Relaxed structures: BaCu2P2

In BaCu2P2, one P atom in 12 (4-fold site) was replaced by As or Te. All runs used one cell of 30 atoms, in which the atoms and the lattice relaxed.

BaCu2P2 (Cmme), relaxed in r2SCAN:
{"group": "Cmme", "cell": {"a": 6.068, "b": 6.07, "c": 9.913}, "sites": [["Ba", "4g", 0, 0.25, 0.7523], ["Cu", "4a", 0.25, 0, 0], ["Cu", "4g", 0, 0.25, 0.3917], ["P", "4b", 0.25, 0, 0.5], ["P", "4g", 0, 0.25, 0.1248]]}

BaCu2P2 (started in Cmme), relaxed in PBEsol (doubtful: it relaxed to a cell whose proportions differ from the given one's by over 8%):
{"group": "P4/nmm", "origin": 2, "cell": {"a": 4.231, "c": 9.744}, "sites": [["Ba", "2c", 0.25, 0.25, 0.7515], ["Cu", "2a", 0.25, 0.75, 0], ["Cu", "2c", 0.25, 0.25, 0.3862], ["P", "2b", 0.25, 0.75, 0.5], ["P", "2c", 0.25, 0.25, 0.1261]]}

As substituting for P (4-fold site) in BaCu2P2 (Cmme), 1 in 12, relaxed in r2SCAN:
{"group": "C222", "cell": {"a": 6.083, "b": 18.269, "c": 9.913}, "sites": [["As", "2d", 0, 0, 0.5], ["Ba", "4k", 0.25, 0.25, 0.2472], ["Ba", "8l", 0.2495, 0.0838, 0.754], ["Cu", "2a", 0, 0, 0], ["Cu", "2b", 0, 0.5, 0], ["Cu", "4g", 0, 0.1672, 0], ["Cu", "4g", 0, 0.333, 0], ["Cu", "4k", 0.25, 0.25, 0.6074], ["Cu", "8l", 0.2402, 0.4142, 0.3861], ["P", "2c", 0, 0.5, 0.5], ["P", "4h", 0, 0.1655, 0.5], ["P", "4h", 0, 0.3323, 0.5], ["P", "4k", 0.25, 0.25, 0.8753], ["P", "8l", 0.2492, 0.4165, 0.1248]]}

As substituting for P (4-fold site) in BaCu2P2 (Cmme), 1 in 12, relaxed in PBEsol (doubtful: it relaxed to a cell whose proportions differ from the given one's by over 8%):
{"group": "C222", "cell": {"a": 6.0, "b": 18.008, "c": 9.758}, "sites": [["As", "2d", 0, 0, 0.5], ["Ba", "4k", 0.25, 0.25, 0.248], ["Ba", "8l", 0.2495, 0.0837, 0.7535], ["Cu", "2a", 0, 0, 0], ["Cu", "2b", 0, 0.5, 0], ["Cu", "4g", 0, 0.1672, 0], ["Cu", "4g", 0, 0.3328, 0], ["Cu", "4k", 0.25, 0.25, 0.6133], ["Cu", "8l", 0.2406, 0.4142, 0.3816], ["P", "2c", 0, 0.5, 0.5], ["P", "4h", 0, 0.1658, 0.5], ["P", "4h", 0, 0.3323, 0.5], ["P", "4k", 0.25, 0.25, 0.8737], ["P", "8l", 0.2493, 0.4164, 0.1255]]}

As substituting for P (4-fold site) in BaCu2P2 (Cmme), 1 in 12, relaxed in HSE06:
{"group": "C222", "cell": {"a": 6.055, "b": 18.207, "c": 10.008}, "sites": [["As", "2d", 0, 0, 0.5], ["Ba", "4k", 0.25, 0.25, 0.247], ["Ba", "8l", 0.2492, 0.0838, 0.7553], ["Cu", "2a", 0, 0, 0], ["Cu", "2b", 0, 0.5, 0], ["Cu", "4g", 0, 0.1675, 0], ["Cu", "4g", 0, 0.3327, 0], ["Cu", "4k", 0.25, 0.25, 0.6132], ["Cu", "8l", 0.2402, 0.4144, 0.3797], ["P", "2c", 0, 0.5, 0.5], ["P", "4h", 0, 0.1651, 0.5], ["P", "4h", 0, 0.333, 0.5], ["P", "4k", 0.25, 0.25, 0.8726], ["P", "8l", 0.2492, 0.4164, 0.1265]]}

Te substituting for P (4-fold site) in BaCu2P2 (Cmme), 1 in 12, relaxed in r2SCAN:
{"group": "C222", "cell": {"a": 6.169, "b": 18.392, "c": 9.887}, "sites": [["Ba", "4k", 0.25, 0.25, 0.2435], ["Ba", "8l", 0.2487, 0.4151, 0.758], ["Cu", "2a", 0, 0, 0], ["Cu", "2b", 0, 0.5, 0], ["Cu", "4g", 0, 0.1676, 0], ["Cu", "4g", 0, 0.3321, 0], ["Cu", "4k", 0.25, 0.25, 0.6115], ["Cu", "8l", 0.2286, 0.4095, 0.3791], ["P", "2c", 0, 0.5, 0.5], ["P", "4h", 0, 0.1712, 0.5], ["P", "4h", 0, 0.3292, 0.5], ["P", "4k", 0.25, 0.25, 0.875], ["P", "8l", 0.2489, 0.4163, 0.1249], ["Te", "2d", 0, 0, 0.5]]}

Te substituting for P (4-fold site) in BaCu2P2 (Cmme), 1 in 12, relaxed in PBEsol (doubtful: it relaxed to a cell whose proportions differ from the given one's by over 8%):
{"group": "C222", "cell": {"a": 6.074, "b": 18.122, "c": 9.757}, "sites": [["Ba", "4k", 0.25, 0.25, 0.2443], ["Ba", "8l", 0.2486, 0.4153, 0.7576], ["Cu", "2a", 0, 0, 0], ["Cu", "2b", 0, 0.5, 0], ["Cu", "4g", 0, 0.1675, 0], ["Cu", "4g", 0, 0.3321, 0], ["Cu", "4k", 0.25, 0.25, 0.6164], ["Cu", "8l", 0.2301, 0.4097, 0.3763], ["P", "2c", 0, 0.5, 0.5], ["P", "4h", 0, 0.1707, 0.5], ["P", "4h", 0, 0.3294, 0.5], ["P", "4k", 0.25, 0.25, 0.8741], ["P", "8l", 0.2491, 0.4162, 0.1249], ["Te", "2d", 0, 0, 0.5]]}

Te substituting for P (4-fold site) in BaCu2P2 (Cmme), 1 in 12, relaxed in HSE06 (doubtful: this method may have relaxed the cell to another structure than the given one):
{"group": "C222", "cell": {"a": 6.157, "b": 18.238, "c": 10.041}, "sites": [["Ba", "4k", 0.25, 0.25, 0.2354], ["Ba", "8l", 0.2494, 0.4162, 0.7572], ["Cu", "2a", 0, 0, 0], ["Cu", "2b", 0, 0.5, 0], ["Cu", "4g", 0, 0.1641, 0], ["Cu", "4g", 0, 0.3357, 0], ["Cu", "4k", 0.25, 0.25, 0.6327], ["Cu", "8l", 0.2259, 0.4081, 0.3773], ["P", "2c", 0, 0.5, 0.5], ["P", "4h", 0, 0.1806, 0.5], ["P", "4h", 0, 0.3214, 0.5], ["P", "4k", 0.25, 0.25, 0.8761], ["P", "8l", 0.2488, 0.4167, 0.1273], ["Te", "2d", 0, 0, 0.5]]}
